Crystal record: Hf4Cr2IrRh (P4/mmm)

Hf4Cr2IrRh was modelled from Ti2CrRh (P4/mmm) by replacing Ti by Nb, then making a 1 + 1 superlattice of Rh and Ir (001) planes, then replacing Nb by Hf.

Structure relaxed by PBEsol in the program VASP. Also run on that structure: r2SCAN (Quantum ESPRESSO) and OFR2 (VASP). Relaxed separately: the machine-learned potential SevenNet-l3i5.

Computing times, on virtual CPUs of a shared Intel Xeon server
Method | k-points | One run
PBEsol (VASP) | 12×12×3 | not given
r2SCAN (Quantum ESPRESSO) | 12×12×3 | 23 min on 16 CPUs
OFR2 (VASP) | 12×12×3 | not given
SevenNet-l3i5 | n/a | under 1 s on 1 CPU
PBEsol+DMFT (w2dynamics) | 12×12×4 | not given
One run is the wall time to compute the 8-atom cell from scratch, at fixed geometry with those k-points, plus any analysis of its bands, orbitals and charges, which differs between methods. DMFT's k-points and times are for primitive cells, which can have fewer atoms, and one run covers its bands and all the iterations of its loop.

OFR2 is an orbital-free form of r2SCAN, made for metals, which takes the density's Laplacian in place of the kinetic energy density. The density of states is a broadened average over interpolated bands, and can be 20% or more from the value at the Fermi level itself. Bulk Hf4Cr2IrRh was computed with parallel spins. At its relaxed geometry under PBEsol, one antiparallel start ends about 15 meV per magnetic atom higher, and no other order was tried.

The crystal is tetragonal (P4/mmm). Its primitive cell in extended XYZ format, in Å:
8
Lattice="3.1897 0 0 0 3.1897 0 0 0 12.8373" pbc="T T T"
Hf 0 0 1.554
Hf 0 0 7.985
Hf 0 0 4.865
Hf 0 0 11.271
Cr 1.595 1.595 12.829
Cr 1.595 1.595 6.427
Ir 1.595 1.595 3.209
Rh 1.595 1.595 9.628

Property | Method and value
Formation energy (eV/atom) | PBEsol gives −0.452, SevenNet-l3i5 gives −0.529
Spin moment per atom (μB) | PBEsol gives 0.21, r2SCAN gives 0.26, OFR2 gives 0.23
Volume per atom (Å³) | PBEsol gives 16.33, SevenNet-l3i5 gives 17.10
Bulk modulus (GPa) | SevenNet-l3i5 gives 162
Density of states at E_F (states/eV per atom) | PBEsol gives 0.77, r2SCAN gives 0.51, OFR2 gives 0.65

It has no band gap in PBEsol, and the states at the Fermi level are mainly Cr d and Hf d. LDA in the program Quantum ESPRESSO disagrees on the spin moment per atom, giving 0.00 μB. Dynamical mean-field theory (PBEsol+DMFT in w2dynamics; U = 4.5 eV and J = 0.7 eV on Cr d; U = 4.5 eV and J = 0.67 eV on Rh d) describes the paramagnet at 600 K. Such results depend on U and J. The paramagnet is a Fermi liquid. It has a mass enhancement of 1.5 and unscreened d moments of up to 0.8 μB.

At 0 K, SevenNet-l3i5 finds it unstable, with imaginary vibration in a supercell of 32 atoms (down to 56i cm⁻¹).